Computed properties of InGa5Se9 (P31m)

This crystal was modelled from In2Se3 (P-3m1) by replacing 83.3% of the In by Ga in an ordered pattern.

We optimised the atoms and lattice with plane-wave r2SCAN+D3(BJ) in VASP, keeping the symmetry. For comparison we relaxed it with rev-vdW-DF2 (VASP).

Computing times, on virtual CPUs of a shared Intel Xeon server
Method | k-points | One run
r2SCAN+D3(BJ) (VASP) | 6×6×4 | not given
r2SCAN+D3(BJ) (GPAW) | 6×6×4 | 4.3 min on 8 CPUs
rev-vdW-DF2 (VASP) | 6×6×4 | not given
HSE06+D3(BJ) (VASP) | 6×6×4 | not given
One run is the wall time to compute the 15-atom cell from scratch, at fixed geometry with those k-points, plus any analysis of its bands, orbitals and charges, which differs between methods. HSE06+D3(BJ) (VASP) takes its exact exchange from every second k-point along each axis.

A machine-learned potential finds that this structure, once disturbed, distorts and gains at least 59 meV per atom.

Trigonal, P31m (No. 157), with a = 6.489 Å, c = 9.343 Å
Se 3c (0, 0.6615, 0.996), 3c (0, 0.3526, 0.328), 1a (0, 0, 0.675), 2b (1/3, 2/3, 0.678)
Ga 3c (0, 0.3310, 0.807), 2b (1/3, 2/3, 0.193)
In 1a (0, 0, 0.188)

In has 6 Se at 2.64 to 2.83 Å; Ga has 6 Se at 2.45 to 2.83 Å.

Formation energy (eV/atom): r2SCAN+D3(BJ) gives −0.540, rev-vdW-DF2 gives −0.426
Volume per atom (Å³): r2SCAN+D3(BJ) gives 22.71, rev-vdW-DF2 gives 22.98

It has no band gap in r2SCAN+D3(BJ).